Relaxed structures: CoNiAsSb

Films of CoNiAsSb with (11-20) faces were cut to different thicknesses. Each has the bulk's composition, and bare surfaces. The in-plane lattice was held at the bulk's, and all atoms relaxed.

The (11-20) surface of CoNiAsSb (P3m1), 5.6 Å film, relaxed in PBEsol (Quantum ESPRESSO):
12
Lattice="5.0286 0 0 0 6.4516 0 0 0 16.7205" pbc="T T F"
Sb 3.667 1.142 6.323
As 1.044 5.194 6.601
Ni 2.542 3.348 6.738
Co 0.125 3.044 6.933
Co 5.026 0.318 8.36
As 1.542 2.047 8.36
Sb 3.921 4.52 8.36
Ni 2.41 6.369 8.36
Co 0.125 3.044 9.787
Ni 2.542 3.348 9.982
As 1.044 5.194 10.119
Sb 3.667 1.142 10.397

The (11-20) surface of CoNiAsSb (P3m1), 7.4 Å film, relaxed in PBEsol (Quantum ESPRESSO):
16
Lattice="5.0286 0 0 0 6.4516 0 0 0 18.5807" pbc="T T F"
Sb 3.47 1.27 6.176
As 0.96 5.101 6.533
Co 0.11 2.993 6.888
Ni 2.555 3.475 6.901
Co 5.01 0.311 7.878
Ni 2.416 6.223 8.161
As 1.502 2.012 8.365
Sb 4.093 4.42 8.565
Sb 4.093 1.194 10.016
As 1.502 5.238 10.215
Ni 2.416 2.997 10.42
Co 5.01 3.537 10.703
Ni 2.555 0.25 11.679
Co 0.11 6.218 11.693
As 0.96 1.875 12.047
Sb 3.47 4.496 12.405
